Relaxed structures: Ta2WMo

In Ta2WMo, every Mo atom was replaced by Al or V. Each began in the structure of Ta2WMo, and the atoms and the lattice relaxed within its symmetry.

Ta2WMo (P4/mmm), relaxed in rMS-RPBEl (VASP):
{"group": "P4/mmm", "cell": {"a": 3.211, "c": 6.432}, "sites": [["Mo", "1d", 0.5, 0.5, 0.5], ["Ta", "2g", 0, 0, 0.2511], ["W", "1c", 0.5, 0.5, 0]]}

Ta2WMo (P4/mmm), relaxed in LAK (VASP):
{"group": "P4/mmm", "cell": {"a": 3.265, "c": 6.548}, "sites": [["Mo", "1d", 0.5, 0.5, 0.5], ["Ta", "2g", 0, 0, 0.2514], ["W", "1c", 0.5, 0.5, 0]]}

Ta2WMo (P4/mmm), relaxed in optB88-vdW (CP2K):
{"group": "P4/mmm", "cell": {"a": 3.233, "c": 6.471}, "sites": [["Mo", "1d", 0.5, 0.5, 0.5], ["Ta", "2g", 0, 0, 0.2509], ["W", "1c", 0.5, 0.5, 0]]}

Ta2WAl (P4/mmm), relaxed in LAK (VASP):
{"group": "P4/mmm", "cell": {"a": 3.38, "c": 6.075}, "sites": [["Al", "1d", 0.5, 0.5, 0.5], ["Ta", "2g", 0, 0, 0.2483], ["W", "1c", 0.5, 0.5, 0]]}

Ta2WV (P4/mmm), relaxed in PBEsol (our DFT code):
{"group": "P4/mmm", "cell": {"a": 3.178, "c": 6.327}, "sites": [["Ta", "2g", 0, 0, 0.2539], ["V", "1d", 0.5, 0.5, 0.5], ["W", "1c", 0.5, 0.5, 0]]}

Ta2WV (P4/mmm), relaxed in rMS-RPBEl (VASP):
{"group": "P4/mmm", "cell": {"a": 3.192, "c": 6.357}, "sites": [["Ta", "2g", 0, 0, 0.2531], ["V", "1d", 0.5, 0.5, 0.5], ["W", "1c", 0.5, 0.5, 0]]}

Ta2WV (P4/mmm), relaxed in LAK (VASP):
{"group": "P4/mmm", "cell": {"a": 3.251, "c": 6.46}, "sites": [["Ta", "2g", 0, 0, 0.2524], ["V", "1d", 0.5, 0.5, 0.5], ["W", "1c", 0.5, 0.5, 0]]}

Ta2WV (P4/mmm), relaxed in optB88-vdW (CP2K):
{"group": "P4/mmm", "cell": {"a": 3.209, "c": 6.383}, "sites": [["Ta", "2g", 0, 0, 0.2539], ["V", "1d", 0.5, 0.5, 0.5], ["W", "1c", 0.5, 0.5, 0]]}
